Relaxed structures: Ba2SnO4

A uniaxial stress strained Ba2SnO4 along [110]. Positive strain is tensile. The atoms and the rest of the lattice relaxed, so that the only stress is the imposed one.

Ba2SnO4 (I4/mmm), -1% uniaxial strain along [110], relaxed in r2SCAN:
{"group": "Fmmm", "cell": {"a": 5.822, "b": 5.894, "c": 13.35}, "sites": [["Ba", "8i", 0, 0, 0.3536], ["O", "8e", 0.25, 0.25, 0], ["O", "8i", 0, 0, 0.1551], ["Sn", "4a", 0, 0, 0]]}

Ba2SnO4 (I4/mmm), +1% uniaxial strain along [110], relaxed in r2SCAN:
{"group": "Fmmm", "cell": {"a": 5.87, "b": 5.94, "c": 13.274}, "sites": [["Ba", "8i", 0, 0, 0.354], ["O", "8e", 0.25, 0.25, 0], ["O", "8i", 0, 0, 0.1553], ["Sn", "4a", 0, 0, 0]]}

Ba2SnO4 (I4/mmm), +2% uniaxial strain along [110], relaxed in r2SCAN:
{"group": "Fmmm", "cell": {"a": 5.86, "b": 5.999, "c": 13.237}, "sites": [["Ba", "8i", 0, 0, 0.3543], ["O", "8e", 0.25, 0.25, 0], ["O", "8i", 0, 0, 0.1554], ["Sn", "4a", 0, 0, 0]]}

Ba2SnO4 (I4/mmm), +2% uniaxial strain along [110], other dimensions held, relaxed in r2SCAN:
{"group": "Fmmm", "cell": {"a": 5.881, "b": 5.999, "c": 13.314}, "sites": [["Ba", "8i", 0, 0, 0.3545], ["O", "8e", 0.25, 0.25, 0], ["O", "8i", 0, 0, 0.1549], ["Sn", "4a", 0, 0, 0]]}
